Relaxed structures: BaTiO3

A uniaxial stress strained BaTiO3 along [11-20]. Positive strain is tensile. The atoms and the rest of the lattice relaxed, so that the only stress is the imposed one.

BaTiO3 (R3m), relaxed in BEEF-vdW (VASP):
{"group": "R3m", "cell": {"a": 5.754, "c": 7.108}, "sites": [["Ba", "3a", 0, 0, 0.9973], ["O", "9b", 0.0076, 0.5038, 0.0176], ["Ti", "3a", 0, 0, 0.4818]]}

BaTiO3 (R3m), relaxed in optB86b-vdW (VASP):
{"group": "R3m", "cell": {"a": 5.668, "c": 6.964}, "sites": [["Ba", "3a", 0, 0, 0.0008], ["O", "9b", 0.0041, 0.502, 0.0138], ["Ti", "3a", 0, 0, 0.4896]]}

BaTiO3 (R3m), relaxed in optB88-vdW (CP2K):
{"group": "R3m", "cell": {"a": 5.715, "c": 7.036}, "sites": [["Ba", "3a", 0, 0, 0.9995], ["O", "9b", 0.0058, 0.5029, 0.0155], ["Ti", "3a", 0, 0, 0.486]]}

BaTiO3 (R3m), +0.75% uniaxial strain along [11-20], relaxed in r2SCAN (our DFT code):
{"group": "Cm", "cell": {"a": 5.729, "b": 5.723, "c": 3.985, "beta": 90.22}, "sites": [["Ba", "2a", 0.4979, 0.5, 0.9981], ["O", "2a", 0.0144, 0.5, 0.9834], ["O", "4b", 0.2683, 0.2435, 0.4896], ["Ti", "2a", 0.4829, 0, 0.5076]]}

BaTiO3 (R3m), +0.75% uniaxial strain along [11-20], relaxed in PBEsol (our DFT code):
{"group": "Cm", "cell": {"a": 5.669, "b": 5.677, "c": 3.957, "beta": 90.13}, "sites": [["Ba", "2a", 0.4988, 0.5, 0.9971], ["O", "2a", 0.0141, 0.5, 0.9867], ["O", "4b", 0.2664, 0.2454, 0.4902], ["Ti", "2a", 0.486, 0, 0.504]]}

BaTiO3 (R3m), +0.75% uniaxial strain along [11-20], relaxed in BEEF-vdW (VASP):
{"group": "Cm", "cell": {"a": 5.834, "b": 5.797, "c": 4.025, "beta": 90.36}, "sites": [["Ba", "2a", 0.4953, 0.5, 0.9994], ["O", "2a", 0.0166, 0.5, 0.9812], ["O", "4b", 0.2707, 0.2422, 0.4884], ["Ti", "2a", 0.4785, 0, 0.5107]]}

BaTiO3 (R3m), +0.75% uniaxial strain along [11-20], relaxed in optB88-vdW (CP2K):
{"group": "Cm", "cell": {"a": 5.771, "b": 5.758, "c": 4.002, "beta": 90.18}, "sites": [["Ba", "2a", 0.4977, 0.5, 0.9971], ["O", "2a", 0.0153, 0.5, 0.9856], ["O", "4b", 0.2682, 0.2437, 0.4902], ["Ti", "2a", 0.4825, 0, 0.5051]]}

BaTiO3 (R3m), +1.5% uniaxial strain along [11-20], relaxed in BEEF-vdW (VASP):
{"group": "Cm", "cell": {"a": 5.879, "b": 5.84, "c": 3.975, "beta": 90.03}, "sites": [["Ba", "2a", 0.4935, 0.5, 0.9941], ["O", "2a", 0.0196, 0.5, 0.9927], ["O", "4b", 0.2715, 0.24, 0.4932], ["Ti", "2a", 0.4757, 0, 0.495]]}

BaTiO3 (R3m), +1.5% uniaxial strain along [11-20], relaxed in optB86b-vdW (VASP):
{"group": "Cm", "cell": {"a": 5.716, "b": 5.753, "c": 3.96, "beta": 90.01}, "sites": [["Ba", "2a", 0.4984, 0.5, 0.9938], ["O", "2a", 0.0153, 0.5, 0.9933], ["O", "4b", 0.2669, 0.2442, 0.4935], ["Ti", "2a", 0.4844, 0, 0.4941]]}

BaTiO3 (R3m), +1.5% uniaxial strain along [11-20], relaxed in optB88-vdW (CP2K):
{"group": "Cm", "cell": {"a": 5.795, "b": 5.801, "c": 3.974, "beta": 90.01}, "sites": [["Ba", "2a", 0.4965, 0.5, 0.9938], ["O", "2a", 0.0173, 0.5, 0.9925], ["O", "4b", 0.2689, 0.242, 0.4935], ["Ti", "2a", 0.4803, 0, 0.4949]]}

BaTiO3 (R3m), +2.25% uniaxial strain along [11-20], relaxed in r2SCAN (our DFT code):
{"group": "Cm", "cell": {"a": 5.767, "b": 5.808, "c": 3.939, "beta": 90.03}, "sites": [["Ba", "2a", 0.4959, 0.5, 0.994], ["O", "2a", 0.0177, 0.5, 0.9927], ["O", "4b", 0.2695, 0.2406, 0.4933], ["Ti", "2a", 0.4792, 0, 0.4949]]}

BaTiO3 (R3m), +2.25% uniaxial strain along [11-20], relaxed in PBEsol (our DFT code):
{"group": "Cm", "cell": {"a": 5.693, "b": 5.761, "c": 3.923, "beta": 90.0}, "sites": [["Ba", "2a", 0.0031, 0, 0.0063], ["O", "2a", 0.483, 0, 0.0065], ["O", "4b", 0.2322, 0.2572, 0.5064], ["Ti", "2a", 0.0176, 0.5, 0.5062]]}

BaTiO3 (R3m), +2.25% uniaxial strain along [11-20], relaxed in BEEF-vdW (VASP):
{"group": "Cm", "cell": {"a": 5.894, "b": 5.884, "c": 3.962, "beta": 90.03}, "sites": [["Ba", "2a", 0.4926, 0.5, 0.9938], ["O", "2a", 0.0209, 0.5, 0.9932], ["O", "4b", 0.2719, 0.2387, 0.4935], ["Ti", "2a", 0.4744, 0, 0.4941]]}

BaTiO3 (R3m), +2.25% uniaxial strain along [11-20], relaxed in optB86b-vdW (VASP):
{"group": "Cm", "cell": {"a": 5.723, "b": 5.795, "c": 3.948, "beta": 90.0}, "sites": [["Ba", "2a", 0.0023, 0, 0.9936], ["O", "2a", 0.4836, 0, 0.9937], ["O", "4b", 0.2326, 0.257, 0.4937], ["Ti", "2a", 0.0171, 0.5, 0.4935]]}

BaTiO3 (R3m), +2.25% uniaxial strain along [11-20], other dimensions held, relaxed in r2SCAN (our DFT code):
{"group": "Cm", "cell": {"a": 5.701, "b": 5.808, "c": 4.024, "beta": 90.29}, "sites": [["Ba", "2a", 0.4976, 0.5, 0.0005], ["O", "2a", 0.0141, 0.5, 0.9784], ["O", "4b", 0.269, 0.2421, 0.488], ["Ti", "2a", 0.4821, 0, 0.5133]]}

BaTiO3 (R3m), +2.25% uniaxial strain along [11-20], other dimensions held, relaxed in PBEsol (our DFT code):
{"group": "Cm", "cell": {"a": 5.648, "b": 5.761, "c": 3.989, "beta": 90.19}, "sites": [["Ba", "2a", 0.4983, 0.5, 0.9996], ["O", "2a", 0.0141, 0.5, 0.982], ["O", "4b", 0.2674, 0.244, 0.4884], ["Ti", "2a", 0.4848, 0, 0.5098]]}

BaTiO3 (R3m), +2.25% uniaxial strain along [11-20], other dimensions held, relaxed in BEEF-vdW (VASP):
{"group": "Cm", "cell": {"a": 5.788, "b": 5.884, "c": 4.081, "beta": 90.47}, "sites": [["Ba", "2a", 0.4956, 0.5, 0.0028], ["O", "2a", 0.0155, 0.5, 0.9748], ["O", "4b", 0.271, 0.2411, 0.4864], ["Ti", "2a", 0.4787, 0, 0.5178]]}

BaTiO3 (R3m), +2.25% uniaxial strain along [11-20], other dimensions held, relaxed in optB86b-vdW (VASP):
{"group": "Cm", "cell": {"a": 5.68, "b": 5.795, "c": 4.012, "beta": 90.17}, "sites": [["Ba", "2a", 0.4989, 0.5, 0.9989], ["O", "2a", 0.0137, 0.5, 0.9828], ["O", "4b", 0.2669, 0.2442, 0.4888], ["Ti", "2a", 0.4853, 0, 0.5089]]}

BaTiO3 (R3m), +2.25% uniaxial strain along [11-20], other dimensions held, relaxed in optB88-vdW (CP2K):
{"group": "Cm", "cell": {"a": 5.735, "b": 5.844, "c": 4.048, "beta": 90.28}, "sites": [["Ba", "2a", 0.4977, 0.5, 0.0004], ["O", "2a", 0.0144, 0.5, 0.9791], ["O", "4b", 0.2688, 0.2426, 0.4877], ["Ti", "2a", 0.4822, 0, 0.5132]]}
